Relaxed structures: Bi

In pure Bi, every Bi atom was replaced by In, Sn or Sb. Each began in the structure of Bi, and the atoms and the lattice relaxed within its symmetry.

Sn (P4/nmm), relaxed in PBEsol (VASP):
{"group": "P4/nmm", "origin": 2, "cell": {"a": 4.211, "c": 3.107}, "sites": [["Sn", "2c", 0.25, 0.25, 0.3857]]}
